MoGaOF2 (P4/mmm)

This crystal was built from MoInOF2 (P4/mmm) by replacing In by Ga.

Method
VASP relaxed the cell in r2SCAN, with PBE PAW potentials (O, F, Ga_d, Mo_sv), a 520 eV cutoff, Gaussian smearing of 0.1 eV. A copy was also relaxed with PBEsol (VASP).

Computing times, on virtual CPUs of a shared Intel Xeon server
Method | k-points | One run
r2SCAN (VASP) | 9×9×10 | not given
PBEsol (VASP) | 9×9×10 | not given
MS0 (VASP) | 9×9×10 | not given
RPA@r2SCAN (VASP) | n/a | not given
PBEsol+DMFT (w2dynamics) | 14×12×12 | 6.4 min on 8 CPUs
One run is the wall time to compute the 5-atom cell from scratch, at fixed geometry with those k-points, plus any analysis of its bands, orbitals and charges, which differs between methods. The RPA's time for a cell covers about twenty starts of its program, on the primitive cell and several k-meshes, which count as one run. DMFT's k-points and times are for primitive cells, which can have fewer atoms, and one run covers its bands and all the iterations of its loop.

A machine-learned potential finds that this structure, once disturbed, distorts and gains at least 115 meV per atom. In a related crystal, the spin moment per atom still moved on a denser k-mesh. r2SCAN tends to overstate a metal's moments. r2SCAN often misses the gap of magnetic compounds like this one. The density of states is a broadened average over interpolated bands, and can be 20% or more from the value at the Fermi level itself. Bulk MoGaOF2 was computed with parallel spins. At its relaxed geometry under PBEsol, one antiparallel start ends about 20 meV per magnetic atom higher, and no other order was tried. That test may not hold for r2SCAN, which finds much larger moments.

Structure
The crystal is tetragonal (P4/mmm). Its primitive cell in JSON:
{"lattice_angstrom": [[4.2691, 0.0, 0.0], [0.0, 4.2691, 0.0], [0.0, 0.0, 3.8549]], "species": ["O", "F", "F", "Mo", "Ga"], "fractional": [[0.5, 0.5, 0.0], [0.0, 0.5, 0.5], [0.5, 0.0, 0.5], [0.5, 0.5, 0.5], [0.0, 0.0, 0.0]]}

Stability
At 0 K, the machine-learned potential SevenNet-l3i5 finds it unstable, with imaginary vibration at the zone centre (down to 138i cm⁻¹). The RPA's numerical error is about 5 meV per atom in a crystal with a clear gap and 15 in one without (40 in a magnetic metal), or at times three times that, so it doesn't resolve smaller differences. In RPA@r2SCAN (VASP), at the r2SCAN geometry, this crystal's formation energy from the elements is −1.448 eV/atom.

Properties
Formation energy (eV/atom): r2SCAN gives −1.609
Spin moment per atom (μB): r2SCAN gives 0.23, PBEsol gives 0.08
Volume per atom (Å³): r2SCAN gives 14.05
Density of states at E_F (states/eV per atom): r2SCAN gives 0.54, PBEsol gives 0.60

It has no band gap in r2SCAN, and the states at the Fermi level are mainly Mo d. The machine-learned potential SevenNet-l3i5 disagrees on the volume per atom, giving 15.69 Å³. The hybrid HSE06 in the program VASP has no result, as it failed a test of convergence. Dynamical mean-field theory (PBEsol+DMFT in w2dynamics; U = 3.7 eV and J = 0.53 eV on Mo d; a static U of 12 eV on F p and 8 eV on O p) describes the paramagnet at 600 K. Such results depend on U and J, and some true Mott insulators stay metals. The paramagnet is a bad metal, in which d electrons of Mo scatter too strongly to form quasiparticles, so it has no mass enhancement. It has unscreened d moments of up to 1.9 μB.